Tetragonal CdCoSnSe4 from first principles

CdCoSnSe4 was modelled from CdZnSnSe4 (I-4) by replacing Zn by Co.

How was it computed?
r2SCAN: meta-GGA DFT (our DFT code), gave the structure
HSE06: hybrid DFT (our DFT code), relaxed for itself
PBEsol: plane-wave DFT (our DFT code), relaxed for itself

Computing times, on virtual CPUs of a shared AMD EPYC server
Method | k-points | One run
r2SCAN (our DFT code) | 9×9×9 | 3.4 min on 2 CPUs
PBEsol (our DFT code) | 9×9×9 | 2.2 min on 2 CPUs
HSE06 (our DFT code) | 9×9×9 | 3.3 min on 16 CPUs
r2SCAN0 (VASP) | 3×3×3 | not given
HSE06 (VASP) | 5×5×5 | not given
One run is the wall time to compute the 7-atom cell from scratch, at fixed geometry with those k-points, plus any analysis of its bands, orbitals and charges, which differs between methods. Semilocal runs correct the energies, forces and stresses of r2SCAN0 (VASP) for a coarse k-mesh, and a single run's time leaves them out.

Bulk CdCoSnSe4 was computed with parallel spins. At its relaxed geometry under PBEsol, the lower of two antiparallel starts ends about 25 meV per magnetic atom lower, so the moment, gap and stability given are not the ground state's.

What does the calculation predict?
Property | r2SCAN | HSE06 | PBEsol
Band gap (eV) | 1.09 | 1.72 | 0.19
Formation energy (eV/atom) | −0.474 | −0.604 | −0.252
Spin moment per atom (μB) | 0.43 | 0.43 | 0.43
Volume per atom (Å³) | 27.28 | 27.70 | 26.02
Bulk modulus (GPa) | n/a | n/a | 31
Harmonic-mean electron mass (m_e) | 0.149 | 0.163 | n/a

In r2SCAN the valence edge is mainly Se p. r2SCAN0 typically makes a semiconductor's gap 0.7 eV too wide. The hybrid r2SCAN0 in the program VASP disagrees on the band gap, giving 2.70 eV. PBEsol+DMFT in the program w2dynamics has no result, as its self-consistent loop didn't settle.

What is known of its stability?
At 0 K, r2SCAN finds no imaginary vibration at the zone centre.

Where are the atoms?
The crystal is tetragonal (I-4). Its primitive cell in extended XYZ format, in Å:
7
Lattice="-2.9236 2.9236 5.585 2.9236 -2.9236 5.585 2.9236 2.9236 -5.585" pbc="T T T"
Co 2.924 0 2.793
Se 1.435 -1.395 7.181
Se 1.529 1.489 -1.596
Se 1.489 4.318 1.596
Se 1.395 1.435 3.989
Cd 0 0 0
Sn 0 0 5.585